Relaxed structures: LaZnHfAs3

A uniaxial stress strained LaZnHfAs3 along [001]. Positive strain is tensile. Indices refer to the conventional cell of the ordered crystal (P21/m). The atoms and the rest of the lattice relaxed, so that the only stress is the imposed one.

LaZnHfAs3 (P21/m), relaxed in PBEsol (VASP):
{"group": "P2_1/m", "cell": {"a": 7.88, "b": 3.937, "c": 8.836, "beta": 105.52}, "sites": [["As", "2e", 0.0945, 0.75, 0.8745], ["As", "2e", 0.2541, 0.25, 0.5281], ["As", "2e", 0.4507, 0.25, 0.1665], ["Hf", "2e", 0.3257, 0.25, 0.8538], ["La", "2e", 0.2047, 0.75, 0.245], ["Zn", "2e", 0.0925, 0.75, 0.5947]]}

LaZnHfAs3 (P21/m), -1.2% uniaxial strain along [001], relaxed in r2SCAN (VASP):
{"group": "P2_1/m", "cell": {"a": 8.102, "b": 3.972, "c": 8.822, "beta": 104.96}, "sites": [["As", "2e", 0.1029, 0.75, 0.8707], ["As", "2e", 0.2453, 0.25, 0.5229], ["As", "2e", 0.4492, 0.25, 0.1651], ["Hf", "2e", 0.3296, 0.25, 0.851], ["La", "2e", 0.1987, 0.75, 0.2374], ["Zn", "2e", 0.0904, 0.75, 0.5901]]}

LaZnHfAs3 (P21/m), -1.2% uniaxial strain along [001], relaxed in PBEsol (VASP):
{"group": "P2_1/m", "cell": {"a": 7.92, "b": 3.941, "c": 8.73, "beta": 105.15}, "sites": [["As", "2e", 0.0969, 0.75, 0.8751], ["As", "2e", 0.2528, 0.25, 0.5259], ["As", "2e", 0.4516, 0.25, 0.1693], ["Hf", "2e", 0.3271, 0.25, 0.854], ["La", "2e", 0.2015, 0.75, 0.2419], ["Zn", "2e", 0.0923, 0.75, 0.5932]]}

LaZnHfAs3 (P21/m), +1.2% uniaxial strain along [001], relaxed in r2SCAN (VASP):
{"group": "P2_1/m", "cell": {"a": 8.016, "b": 3.966, "c": 9.037, "beta": 105.6}, "sites": [["As", "2e", 0.098, 0.75, 0.868], ["As", "2e", 0.2488, 0.25, 0.5272], ["As", "2e", 0.4472, 0.25, 0.1595], ["Hf", "2e", 0.3268, 0.25, 0.8506], ["La", "2e", 0.2046, 0.75, 0.2436], ["Zn", "2e", 0.0911, 0.75, 0.5919]]}

LaZnHfAs3 (P21/m), +1.2% uniaxial strain along [001], relaxed in PBEsol (VASP):
{"group": "P2_1/m", "cell": {"a": 7.836, "b": 3.934, "c": 8.942, "beta": 105.87}, "sites": [["As", "2e", 0.0917, 0.75, 0.8735], ["As", "2e", 0.2558, 0.25, 0.5305], ["As", "2e", 0.4498, 0.25, 0.1635], ["Hf", "2e", 0.3241, 0.25, 0.8537], ["La", "2e", 0.2085, 0.75, 0.2487], ["Zn", "2e", 0.0927, 0.75, 0.5961]]}

LaZnHfAs3 (P21/m), +2.4% uniaxial strain along [001], relaxed in r2SCAN (VASP):
{"group": "P2_1/m", "cell": {"a": 7.962, "b": 3.963, "c": 9.144, "beta": 105.91}, "sites": [["As", "2e", 0.095, 0.75, 0.8661], ["As", "2e", 0.2509, 0.25, 0.5296], ["As", "2e", 0.446, 0.25, 0.1567], ["Hf", "2e", 0.3254, 0.25, 0.8505], ["La", "2e", 0.2084, 0.75, 0.2479], ["Zn", "2e", 0.0918, 0.75, 0.5931]]}

LaZnHfAs3 (P21/m), +2.4% uniaxial strain along [001], relaxed in PBEsol (VASP):
{"group": "P2_1/m", "cell": {"a": 7.781, "b": 3.931, "c": 9.048, "beta": 106.21}, "sites": [["As", "2e", 0.088, 0.75, 0.8719], ["As", "2e", 0.2579, 0.25, 0.5333], ["As", "2e", 0.449, 0.25, 0.1607], ["Hf", "2e", 0.3221, 0.25, 0.8537], ["La", "2e", 0.2134, 0.75, 0.2534], ["Zn", "2e", 0.0928, 0.75, 0.5973]]}

LaZnHfAs3 (P21/m), +2.4% uniaxial strain along [001], other dimensions held, relaxed in r2SCAN (VASP):
{"group": "P2_1/m", "cell": {"a": 8.075, "b": 3.969, "c": 9.144, "beta": 105.64}, "sites": [["As", "2e", 0.0992, 0.75, 0.8659], ["As", "2e", 0.2476, 0.25, 0.5271], ["As", "2e", 0.4453, 0.25, 0.157], ["Hf", "2e", 0.3276, 0.25, 0.8495], ["La", "2e", 0.2035, 0.75, 0.2433], ["Zn", "2e", 0.091, 0.75, 0.5913]]}

LaZnHfAs3 (P21/m), +2.4% uniaxial strain along [001], other dimensions held, relaxed in PBEsol (VASP):
{"group": "P2_1/m", "cell": {"a": 7.894, "b": 3.937, "c": 9.048, "beta": 105.87}, "sites": [["As", "2e", 0.0931, 0.75, 0.8715], ["As", "2e", 0.2542, 0.25, 0.5304], ["As", "2e", 0.4476, 0.25, 0.1608], ["Hf", "2e", 0.3249, 0.25, 0.8523], ["La", "2e", 0.2072, 0.75, 0.2483], ["Zn", "2e", 0.0923, 0.75, 0.5957]]}
